Relaxed structures: SnSi3Ge4

In SnSi3Ge4, every Sn atom was replaced by Ti, Ta or Pb. Each began in the structure of SnSi3Ge4, and the atoms and the lattice relaxed within its symmetry.

TiSi3Ge4 (Pm), relaxed in PBEsol:
{"group": "Pm", "cell": {"a": 5.43, "b": 3.895, "c": 7.324, "beta": 99.83}, "sites": [["Ge", "1a", 0.1425, 0, 0.1296], ["Ge", "1a", 0.8542, 0, 0.8319], ["Ge", "1b", 0.4466, 0.5, 0.2069], ["Ge", "1b", 0.5766, 0.5, 0.8704], ["Si", "1a", 0.0905, 0, 0.5763], ["Si", "1a", 0.7923, 0, 0.2943], ["Si", "1b", 0.3198, 0.5, 0.5649], ["Ti", "1b", 0.7775, 0.5, 0.5256]]}

TiSi3Ge4 (Pm), relaxed in HSE06:
{"group": "Pm", "cell": {"a": 5.492, "b": 3.954, "c": 7.54, "beta": 97.78}, "sites": [["Ge", "1a", 0.1563, 0, 0.1184], ["Ge", "1a", 0.8502, 0, 0.8456], ["Ge", "1b", 0.4308, 0.5, 0.182], ["Ge", "1b", 0.5881, 0.5, 0.8774], ["Si", "1a", 0.0845, 0, 0.5951], ["Si", "1a", 0.8354, 0, 0.3057], ["Si", "1b", 0.3197, 0.5, 0.598], ["Ti", "1b", 0.7349, 0.5, 0.4779]]}

TaSi3Ge4 (Pm), relaxed in PBEsol:
{"group": "Pm", "cell": {"a": 5.796, "b": 3.891, "c": 7.965, "beta": 90.03}, "sites": [["Ge", "1a", 0.118, 0, 0.1201], ["Ge", "1a", 0.869, 0, 0.8681], ["Ge", "1b", 0.3795, 0.5, 0.1234], ["Ge", "1b", 0.6159, 0.5, 0.8655], ["Si", "1a", 0.126, 0, 0.6302], ["Si", "1a", 0.9038, 0, 0.3814], ["Si", "1b", 0.3578, 0.5, 0.6281], ["Ta", "1b", 0.63, 0.5, 0.3832]]}

TaSi3Ge4 (Pm), relaxed in HSE06:
{"group": "Pm", "cell": {"a": 5.807, "b": 3.912, "c": 7.992, "beta": 90.15}, "sites": [["Ge", "1a", 0.1184, 0, 0.1207], ["Ge", "1a", 0.8691, 0, 0.8683], ["Ge", "1b", 0.3772, 0.5, 0.1207], ["Ge", "1b", 0.6172, 0.5, 0.8657], ["Si", "1a", 0.127, 0, 0.6312], ["Si", "1a", 0.9038, 0, 0.3823], ["Si", "1b", 0.3579, 0.5, 0.6289], ["Ta", "1b", 0.6294, 0.5, 0.3823]]}

PbSi3Ge4 (Pm), relaxed in r2SCAN:
{"group": "Pm", "cell": {"a": 5.755, "b": 4.046, "c": 8.1, "beta": 90.06}, "sites": [["Ge", "1a", 0.1208, 0, 0.1188], ["Ge", "1a", 0.8661, 0, 0.8687], ["Ge", "1b", 0.3654, 0.5, 0.1094], ["Ge", "1b", 0.6186, 0.5, 0.8688], ["Pb", "1b", 0.6297, 0.5, 0.3813], ["Si", "1a", 0.1291, 0, 0.6313], ["Si", "1a", 0.9161, 0, 0.3804], ["Si", "1b", 0.3542, 0.5, 0.6414]]}

PbSi3Ge4 (Pm), relaxed in PBEsol:
{"group": "Pm", "cell": {"a": 5.748, "b": 4.039, "c": 8.089, "beta": 90.07}, "sites": [["Ge", "1a", 0.1204, 0, 0.1186], ["Ge", "1a", 0.8664, 0, 0.8683], ["Ge", "1b", 0.3657, 0.5, 0.1095], ["Ge", "1b", 0.6189, 0.5, 0.8685], ["Pb", "1b", 0.6292, 0.5, 0.3819], ["Si", "1a", 0.1293, 0, 0.6313], ["Si", "1a", 0.9166, 0, 0.3805], ["Si", "1b", 0.3534, 0.5, 0.6415]]}

PbSi3Ge4 (Pm), relaxed in HSE06:
{"group": "Pm", "cell": {"a": 5.752, "b": 4.047, "c": 8.1, "beta": 90.07}, "sites": [["Ge", "1a", 0.1206, 0, 0.1193], ["Ge", "1a", 0.8666, 0, 0.8685], ["Ge", "1b", 0.3659, 0.5, 0.1103], ["Ge", "1b", 0.6185, 0.5, 0.8686], ["Pb", "1b", 0.63, 0.5, 0.3816], ["Si", "1a", 0.1293, 0, 0.6309], ["Si", "1a", 0.9145, 0, 0.3807], ["Si", "1b", 0.3545, 0.5, 0.6403]]}
